Relaxed structures from a DFT study of interstitial O in AlAs (F-43m)

They can include metastable forms and reference structures, such as a clean host or a free molecule. Learned potentials proposed many of the starting structures, and made any amorphous part.

A periodic cell (Al64As64O), relaxed in r2SCAN:
129
Lattice="-11.3574 0 11.3574 0 11.3574 11.3574 -11.3574 11.3574 0" pbc="T T T"
Al -0.048 0.188 0.206
Al -0.258 2.758 2.774
Al -2.871 5.696 2.846
Al -11.357 8.523 2.833
Al -5.647 8.49 2.842
As -9.935 9.97 4.237
As -4.283 4.266 4.265
As -7.104 7.106 4.257
As -12.884 12.75 4.331
Al -8.541 14.181 5.644
Al -8.526 2.838 5.687
Al -2.895 2.847 5.718
Al -11.353 5.683 5.679
Al -5.694 5.685 5.685
Al -8.516 8.539 5.668
Al -2.826 8.509 5.684
Al -11.365 11.369 5.678
As -7.105 4.26 7.107
As -9.933 7.116 7.088
As -4.261 7.1 7.099
As -12.778 9.935 7.088
As -7.09 9.946 7.096
As -15.645 12.759 7.113
As -9.938 12.776 7.095
As -12.779 15.611 7.089
Al -11.354 2.84 8.519
Al -8.512 5.703 8.51
Al -2.833 5.681 8.512
Al -11.359 8.523 8.511
Al -5.668 8.53 8.518
Al -14.193 11.351 8.515
Al -8.517 11.357 8.516
Al -17.032 14.197 8.517
Al -11.361 14.193 8.515
Al -8.525 17.021 8.498
As -9.945 4.289 9.929
As -12.78 7.1 9.922
As -7.088 7.113 9.935
As -15.609 9.923 9.923
As -9.939 9.939 9.933
As -4.247 9.949 9.941
As -18.431 12.751 9.919
As -12.779 12.775 9.937
As -7.098 12.778 9.931
As -15.61 15.62 9.931
As -9.941 15.612 9.933
As -12.778 18.452 9.932
Al -8.358 3.001 11.261
Al -5.63 5.724 11.35
Al -5.71 17.042 11.346
Al -11.367 5.698 11.359
Al -14.192 8.514 11.352
Al -8.517 8.523 11.354
Al -17.004 11.345 11.354
Al -11.356 11.357 11.357
Al -5.681 11.358 11.357
Al -14.19 14.202 11.354
Al -8.523 14.193 11.352
Al -11.358 17.037 11.353
Al -14.172 19.894 11.356
As -20.714 12.503 12.44
As -12.852 4.317 12.74
As -18.393 9.874 12.748
As -15.621 7.09 12.758
As -9.938 7.102 12.774
As -12.779 9.94 12.775
As -7.101 9.937 12.778
As -15.602 12.776 12.773
As -9.94 12.778 12.777
As -4.266 12.778 12.778
As -12.773 15.62 12.777
As -7.111 15.616 12.776
As -18.38 15.684 12.792
As -15.588 18.483 12.783
As -9.942 18.46 12.774
As -12.791 21.309 12.809
O -22.54 12.837 12.982
Al -8.546 5.652 14.185
Al -11.361 8.517 14.195
Al -5.7 8.499 14.198
Al -14.189 11.357 14.202
Al -8.524 11.354 14.197
Al -17.004 14.2 14.196
Al -11.358 14.196 14.198
Al -5.691 14.194 14.197
Al -14.185 17.042 14.199
Al -8.525 17.04 14.195
Al -14.252 22.685 14.228
Al -19.689 11.273 14.273
As -21.349 15.476 15.477
As -12.774 7.086 15.61
As -15.6 9.929 15.619
As -9.942 9.935 15.615
As -12.771 12.776 15.62
As -7.113 12.778 15.621
As -15.6 15.623 15.621
As -9.939 15.617 15.617
As -18.484 18.432 15.608
As -12.769 18.464 15.622
As -15.669 21.27 15.645
As -18.385 12.789 15.659
Al -8.532 8.499 17.034
Al -11.357 11.353 17.043
Al -14.184 14.198 17.041
Al -22.708 16.958 16.962
Al -17.047 17.027 17.024
Al -14.208 19.868 17.038
Al -5.724 11.343 17.057
Al -16.987 11.352 17.066
As -18.475 15.601 18.425
As -21.311 18.398 18.405
As -15.635 18.449 18.448
As -12.77 9.929 18.459
As -15.583 12.778 18.478
As -9.94 12.774 18.467
As -12.769 15.626 18.46
As -18.5 21.284 18.478
Al -14.159 11.358 19.898
Al -17.049 14.192 19.854
Al -14.208 17.038 19.866
Al -22.699 19.84 19.852
Al -17.053 19.868 19.87
Al -19.941 22.675 19.921
As -12.769 12.811 21.315
As -15.655 15.634 21.27
As -18.487 18.461 21.281
As -21.421 21.307 21.325
Al -14.239 14.22 22.688
Al -19.926 19.898 22.676

A periodic cell (Al64As64O), relaxed in r2SCAN:
129
Lattice="-11.3574 0 11.3574 0 11.3574 11.3574 -11.3574 11.3574 0" pbc="T T T"
Al -0.005 2.838 2.838
Al -8.5 5.68 2.828
Al -2.843 5.676 2.84
As -7.002 7.104 4.147
As -9.951 10.028 4.164
As -4.266 4.256 4.254
As -12.788 12.777 4.251
Al -8.513 8.523 5.41
Al -5.679 0.001 5.681
Al -8.522 2.843 5.686
Al -2.843 2.84 5.671
Al -11.296 5.738 5.686
Al -5.674 5.7 5.659
Al -0.001 5.679 5.678
Al -14.197 8.516 5.683
Al -5.736 11.303 5.673
Al -11.346 11.376 5.661
O -9.657 7.279 5.867
As -7.099 4.285 7.091
As -4.257 7.099 7.094
As -7.196 9.844 7.053
As -12.772 9.958 7.086
As -15.619 12.788 7.097
As -9.942 12.788 7.094
As -12.78 15.616 7.093
As -10.238 6.811 7.564
Al -8.52 0.002 8.516
Al -5.674 2.854 8.513
Al -2.836 5.68 8.516
Al -17.032 8.515 8.518
Al -5.701 8.508 8.493
Al -8.531 11.343 8.491
Al -2.857 11.349 8.511
Al -14.191 11.376 8.516
Al -11.359 14.204 8.52
Al -5.686 14.181 8.511
Al -8.517 17.036 8.518
Al -8.448 5.585 8.667
Al -11.447 8.62 8.652
As -15.607 9.946 9.925
As -4.282 9.928 9.923
As -18.453 12.79 9.924
As -12.773 12.788 9.947
As -7.111 12.758 9.921
As -15.61 15.623 9.942
As -9.938 15.62 9.938
As -12.774 18.456 9.935
As -9.976 4.206 9.979
As -12.814 7.072 9.966
As -7.063 7.102 9.985
As -9.93 9.986 9.988
Al -2.848 8.516 11.345
Al -17.027 11.371 11.338
Al -8.522 14.185 11.347
Al -2.848 14.189 11.347
Al -5.678 17.023 11.345
Al -11.366 5.67 11.38
Al -19.871 8.522 11.355
Al -14.204 8.523 11.361
Al -8.52 8.519 11.375
Al -11.359 11.395 11.398
Al -5.687 11.352 11.351
Al -19.875 14.183 11.366
Al -14.191 14.206 11.369
Al -17.006 17.033 11.392
Al -11.353 17.042 11.362
As -15.596 7.083 12.747
As -12.793 4.248 12.781
As -9.942 7.096 12.783
As -12.781 9.942 12.779
As -7.098 9.94 12.788
As -18.444 9.956 12.753
As -21.314 12.792 12.754
As -15.614 12.78 12.775
As -9.933 12.805 12.809
As -4.266 12.773 12.77
As -18.456 15.612 12.778
As -12.768 15.628 12.79
As -7.103 15.604 12.759
As -15.591 18.458 12.801
As -9.93 18.462 12.778
As -12.788 21.298 12.757
Al -16.977 8.54 14.129
Al -19.865 11.406 14.14
Al -11.362 8.521 14.199
Al -14.194 11.365 14.198
Al -8.517 11.363 14.208
Al -2.845 11.352 14.187
Al -17.031 14.198 14.197
Al -11.352 14.223 14.228
Al -5.684 14.195 14.188
Al -19.874 17.032 14.198
Al -14.173 17.04 14.228
Al -17.031 19.874 14.202
Al -11.36 19.891 14.18
As -12.781 7.098 15.616
As -15.614 9.945 15.61
As -9.94 9.939 15.619
As -18.457 12.78 15.609
As -12.781 12.781 15.614
As -7.096 12.787 15.625
As -21.298 15.615 15.615
As -15.616 15.613 15.616
As -9.916 15.64 15.634
As -18.456 18.456 15.616
As -12.755 18.479 15.635
As -15.615 21.297 15.62
Al -14.198 8.522 17.031
Al -8.518 8.519 17.037
Al -11.363 11.361 17.034
Al -14.242 14.149 17.041
Al -19.873 14.199 17.031
Al -17.034 17.033 17.034
As -15.671 12.724 18.444
As -12.809 15.584 18.381
As -12.779 9.938 18.455
As -9.942 12.778 18.455
As -18.457 15.617 18.455
As -21.295 18.456 18.455
As -15.615 18.454 18.456
As -18.454 21.295 18.458
Al -11.396 14.2 19.84
Al -14.188 17 19.84
Al -11.356 8.52 19.874
As -12.791 12.774 21.279
As -15.619 15.608 21.279
As -18.454 18.456 21.295
As -21.295 21.298 21.296
Al -11.368 11.361 22.7

A periodic cell (Al27As27O), relaxed in r2SCAN:
55
Lattice="-8.5181 0 8.5181 0 8.5181 8.5181 -8.5181 8.5181 0" pbc="T T T"
Al -0.028 2.824 2.802
Al -2.83 5.638 2.825
Al -5.697 2.824 2.885
Al -11.35 8.492 2.859
As -4.262 4.253 4.28
As -7.085 7.085 4.255
As -9.938 9.931 4.261
Al -5.691 5.663 5.694
Al -14.181 8.532 5.727
Al -8.527 8.486 5.655
Al -11.351 11.35 5.692
Al -8.516 2.885 5.785
As -7.114 9.943 7.043
As -9.955 7.09 7.064
As -4.215 7.069 7.06
As -12.753 9.95 7.142
As -9.911 12.768 7.096
As -7.101 4.324 7.204
Al -5.642 8.534 8.378
Al -8.771 5.557 8.525
Al -11.327 8.497 8.529
Al -2.956 11.229 8.495
Al -8.5 11.341 8.521
Al -11.333 14.178 8.522
Al -5.677 14.175 8.521
Al -8.518 17.014 8.527
Al -14.187 11.362 8.556
As -10.109 4.085 9.912
O -8.315 6.462 9.929
As -12.759 7.075 9.929
As -15.614 9.922 9.939
As -9.877 9.896 9.949
As -7.088 12.757 9.949
As -4.332 9.858 9.975
As -12.719 12.751 9.966
As -9.933 15.599 9.954
As -6.746 7.367 10.198
Al -14.181 8.493 11.341
Al -8.449 8.562 11.442
Al -11.298 11.312 11.369
Al -14.047 14.17 11.446
Al -8.509 14.174 11.369
As -9.904 7.07 12.739
As -15.623 12.784 12.716
As -12.758 9.91 12.76
As -9.92 12.764 12.805
As -7.103 10.005 12.902
As -12.723 15.626 12.863
Al -14.211 11.348 14.131
Al -11.317 8.479 14.158
Al -17.017 14.189 14.183
Al -11.352 14.161 14.225
As -9.953 9.903 15.625
As -12.813 12.737 15.601
As -15.611 15.603 15.623

A periodic cell (Al27As27O), relaxed in HSE06:
55
Lattice="-8.5181 0 8.5181 0 8.5181 8.5181 -8.5181 8.5181 0" pbc="T T T"
Al -2.875 2.873 0.001
Al -2.844 0.087 2.844
Al -5.699 2.841 2.865
Al -2.847 5.672 2.857
Al -5.695 8.502 2.852
Al -8.506 11.385 2.883
As -4.269 4.254 4.274
As -7.107 7.079 4.272
As -9.928 9.959 4.294
Al -5.691 5.657 5.697
Al -8.519 8.497 5.691
Al -2.848 8.502 5.699
Al -11.378 11.351 5.699
Al -5.676 11.351 5.681
Al -8.507 14.212 5.71
Al -5.912 0.052 5.89
As -7.105 4.229 7.112
As -9.931 7.066 7.1
As -4.266 7.078 7.112
As -12.777 9.894 7.093
As -7.094 9.925 7.1
As -9.93 12.755 7.097
Al -8.515 5.653 8.537
Al -11.369 8.473 8.521
Al -5.684 8.496 8.525
Al -14.226 11.267 8.492
Al -8.524 11.326 8.524
Al -11.373 14.145 8.509
Al -5.71 14.211 8.521
Al -8.663 17.031 8.665
As -7.08 7.067 9.949
As -9.922 9.875 9.931
As -4.294 9.964 9.933
As -12.759 12.635 9.853
As -7.103 12.757 9.934
As -9.947 4.254 9.96
As -12.794 7.083 9.954
As -15.656 9.928 9.978
As -10.035 15.549 10.036
Al -14.163 14.05 11.228
Al -11.345 11.283 11.346
Al -8.505 8.479 11.381
Al -8.508 14.152 11.378
As -12.524 15.308 12.527
As -9.944 7.088 12.799
As -12.786 9.917 12.789
As -7.112 9.933 12.787
As -9.871 12.655 12.762
As -15.589 12.809 12.797
O -13.831 15.678 13.67
Al -8.51 11.292 14.234
Al -11.227 14.064 14.189
As -12.796 12.81 15.6
As -9.98 9.931 15.661
As -15.797 15.629 15.803

A periodic cell (Al27As27O, charge -1, net moment 1 μB), relaxed in HSE06:
55
Lattice="-8.5181 0 8.5181 0 8.5181 8.5181 -8.5181 8.5181 0" pbc="T T T"
Al -2.83 2.821 0.044
Al -5.687 5.703 0.038
Al -8.518 8.516 0.001
Al -2.831 0.042 2.834
Al -5.675 2.83 2.844
Al -0.043 2.821 2.831
Al -8.484 5.704 2.833
Al -2.84 5.67 2.839
Al -5.706 8.481 2.813
As -4.258 4.258 4.263
As -7.103 7.114 4.279
As -9.927 9.926 4.28
Al -5.686 0.042 5.689
Al -8.477 2.821 5.691
Al -5.68 5.671 5.683
Al -0.035 5.702 5.689
Al -2.812 8.481 5.71
Al -11.358 11.347 5.68
Al -8.561 8.473 5.754
As -10.047 6.955 6.989
As -7.107 4.27 7.108
As -4.278 7.115 7.107
As -12.759 9.925 7.111
As -7.09 9.937 7.093
As -9.941 12.788 7.097
Al -5.689 2.82 8.477
Al -2.831 5.702 8.485
Al -8.516 5.761 8.522
Al -11.281 8.473 8.475
Al -8.517 11.38 8.52
Al -5.754 8.472 8.567
As -12.773 12.774 9.791
As -9.931 4.271 9.931
As -12.758 7.116 9.933
As -15.62 9.947 9.936
As -9.941 9.934 9.947
As -4.277 9.925 9.93
As -7.095 12.787 9.945
As -9.941 15.624 9.943
As -6.985 6.953 10.056
Al -8.472 8.471 11.29
Al -13.932 13.939 11.625
Al -11.665 11.702 11.666
As -9.934 7.113 12.761
As -12.777 9.786 12.779
As -7.107 9.927 12.762
As -15.765 12.774 12.783
O -12.777 12.811 12.78
As -9.791 12.774 12.774
As -12.777 15.76 12.778
Al -13.894 11.7 13.893
Al -11.624 13.94 13.933
As -9.935 9.947 15.623
As -15.613 15.623 15.616
As -12.782 12.775 15.766

A periodic cell (Al27As27O, charge -2), relaxed in HSE06:
55
Lattice="-8.5181 0 8.5181 0 8.5181 8.5181 -8.5181 8.5181 0" pbc="T T T"
Al -0.001 0.003 0.002
Al -2.833 2.83 0.042
Al -5.69 5.686 0.045
Al -2.828 0.046 2.832
Al -0.041 2.83 2.835
Al -8.474 5.686 2.83
Al -2.839 5.674 2.841
Al -5.685 8.479 2.834
As -4.258 4.25 4.263
As -7.109 7.113 4.28
As -9.915 9.919 4.286
Al -5.689 0.046 5.692
Al -8.479 2.831 5.687
Al -5.679 5.675 5.682
Al -0.045 5.686 5.693
Al -2.833 8.48 5.687
Al -11.351 11.346 5.688
Al -8.517 8.503 5.796
As -10.041 6.993 6.997
As -7.012 10.02 7.014
As -7.113 4.281 7.114
As -4.278 7.114 7.113
As -12.754 9.92 7.123
As -9.918 12.754 7.121
Al -5.686 2.83 8.48
Al -2.827 5.686 8.477
Al -8.517 5.794 8.522
Al -11.242 8.504 8.521
Al -5.793 8.504 8.523
Al -8.517 11.237 8.522
As -12.775 12.782 9.799
As -9.924 4.281 9.925
As -12.758 7.113 9.928
As -15.613 9.944 9.944
As -4.282 9.921 9.919
As -7.116 12.755 9.921
As -9.938 15.618 9.941
As -6.991 6.99 10.049
As -10.025 10.021 10.027
Al -8.516 8.505 11.245
Al -5.683 11.348 11.354
Al -11.626 11.632 11.626
Al -13.916 13.922 11.64
As -9.927 7.114 12.759
As -12.778 9.808 12.778
As -7.119 9.922 12.757
As -15.756 12.781 12.782
O -12.776 12.777 12.78
As -9.8 12.783 12.775
As -12.778 15.765 12.779
Al -13.932 11.628 13.933
Al -11.641 13.921 13.916
As -9.943 9.945 15.613
As -15.617 15.618 15.618
As -12.78 12.781 15.757

A periodic cell (Al27As27O), relaxed in DD-RSH-CAM:
55
Lattice="-8.5181 0 8.5181 0 8.5181 8.5181 -8.5181 8.5181 0" pbc="T T T"
Al -2.87 2.871 0.001
Al -2.857 0.083 2.856
Al -5.701 2.839 2.861
Al -2.849 5.674 2.862
Al -5.692 8.5 2.854
Al -8.506 11.387 2.88
As -4.27 4.249 4.273
As -7.109 7.08 4.272
As -9.926 9.959 4.291
Al -5.688 5.659 5.693
Al -8.521 8.498 5.691
Al -2.849 8.498 5.695
Al -11.373 11.35 5.698
Al -5.679 11.356 5.681
Al -8.506 14.21 5.712
Al -5.902 0.045 5.882
As -7.1 4.228 7.106
As -9.929 7.064 7.102
As -4.269 7.08 7.113
As -12.776 9.893 7.088
As -7.091 9.925 7.099
As -9.93 12.757 7.101
Al -8.513 5.649 8.535
Al -11.369 8.471 8.518
Al -5.686 8.496 8.529
Al -14.227 11.263 8.491
Al -8.521 11.326 8.523
Al -11.373 14.148 8.511
Al -5.71 14.21 8.516
Al -8.668 17.029 8.668
As -12.756 12.631 9.849
As -7.082 7.064 9.949
As -9.922 9.876 9.927
As -4.292 9.965 9.932
As -7.102 12.761 9.932
As -9.95 4.259 9.963
As -12.794 7.081 9.951
As -15.655 9.923 9.98
As -10.041 15.549 10.044
Al -14.157 14.05 11.224
Al -11.345 11.282 11.347
Al -8.503 8.481 11.377
Al -8.51 14.151 11.379
As -12.55 15.321 12.553
As -9.937 7.088 12.798
As -12.788 9.92 12.792
As -7.108 9.929 12.787
As -9.872 12.655 12.763
As -15.588 12.815 12.792
O -13.829 15.688 13.673
Al -8.509 11.29 14.234
Al -11.227 14.066 14.187
As -12.792 12.81 15.601
As -9.98 9.927 15.657
As -15.796 15.634 15.801

A periodic cell (Al27As27O, charge -1, net moment 1 μB), relaxed in DD-RSH-CAM:
55
Lattice="-8.5181 0 8.5181 0 8.5181 8.5181 -8.5181 8.5181 0" pbc="T T T"
Al -2.829 2.819 0.045
Al -5.687 5.704 0.038
Al -8.517 8.515 0.001
Al -2.83 0.043 2.833
Al -5.675 2.831 2.844
Al -0.044 2.819 2.83
Al -8.484 5.705 2.833
Al -2.841 5.67 2.84
Al -5.707 8.483 2.812
As -4.258 4.258 4.263
As -7.102 7.114 4.279
As -9.927 9.926 4.28
Al -5.687 0.042 5.69
Al -8.477 2.819 5.693
Al -5.679 5.67 5.682
Al -0.035 5.704 5.69
Al -2.81 8.482 5.711
Al -11.358 11.348 5.68
Al -8.56 8.472 5.755
As -10.053 6.949 6.983
As -7.106 4.27 7.108
As -4.278 7.116 7.106
As -12.758 9.925 7.111
As -7.085 9.941 7.088
As -9.941 12.788 7.097
Al -5.69 2.819 8.477
Al -2.83 5.704 8.485
Al -8.516 5.762 8.522
Al -11.28 8.473 8.476
Al -8.517 11.378 8.52
Al -5.756 8.471 8.567
As -12.773 12.773 9.79
As -9.932 4.271 9.931
As -12.759 7.117 9.933
As -15.621 9.948 9.935
As -4.278 9.926 9.93
As -7.095 12.788 9.945
As -9.942 15.624 9.943
As -9.946 9.938 9.953
As -6.978 6.947 10.063
Al -8.472 8.471 11.289
Al -13.92 13.926 11.637
Al -11.68 11.716 11.681
As -9.935 7.114 12.761
As -12.777 9.786 12.779
As -7.108 9.928 12.761
As -15.765 12.773 12.783
O -12.777 12.811 12.78
As -9.791 12.773 12.774
As -12.777 15.76 12.778
Al -13.879 11.713 13.879
Al -11.636 13.927 13.921
As -9.934 9.948 15.624
As -15.613 15.623 15.615
As -12.783 12.774 15.767

A periodic cell (Al27As27O, charge -2), relaxed in DD-RSH-CAM:
55
Lattice="-8.5181 0 8.5181 0 8.5181 8.5181 -8.5181 8.5181 0" pbc="T T T"
Al -0.001 0.003 0.002
Al -2.832 2.83 0.043
Al -5.69 5.686 0.045
Al -2.828 0.046 2.832
Al -0.042 2.829 2.834
Al -8.474 5.687 2.83
Al -2.839 5.674 2.841
Al -5.686 8.479 2.834
As -4.258 4.25 4.263
As -7.11 7.114 4.28
As -9.914 9.918 4.287
Al -5.689 0.046 5.692
Al -8.478 2.83 5.688
Al -5.679 5.675 5.682
Al -0.045 5.686 5.693
Al -2.832 8.479 5.688
Al -11.35 11.346 5.688
Al -8.517 8.503 5.799
As -10.046 6.989 6.992
As -7.008 10.025 7.01
As -7.114 4.282 7.115
As -4.279 7.115 7.114
As -12.753 9.919 7.124
As -9.917 12.753 7.122
Al -5.686 2.829 8.479
Al -2.827 5.686 8.476
Al -8.517 5.797 8.522
Al -11.239 8.504 8.521
Al -5.796 8.503 8.523
Al -8.517 11.234 8.522
As -12.776 12.782 9.799
As -9.923 4.282 9.924
As -12.757 7.114 9.927
As -15.613 9.944 9.944
As -4.283 9.92 9.918
As -7.117 12.754 9.92
As -9.939 15.618 9.941
As -10.029 10.025 10.032
As -6.986 6.985 10.054
Al -8.516 8.504 11.242
Al -5.683 11.347 11.354
Al -11.631 11.636 11.63
Al -13.912 13.918 11.645
As -9.926 7.115 12.758
As -12.778 9.808 12.778
As -7.12 9.921 12.755
As -15.756 12.781 12.781
O -12.776 12.777 12.78
As -9.8 12.783 12.776
As -12.778 15.766 12.779
Al -13.928 11.633 13.929
Al -11.646 13.917 13.911
As -9.943 9.945 15.613
As -15.616 15.618 15.618
As -12.779 12.781 15.758
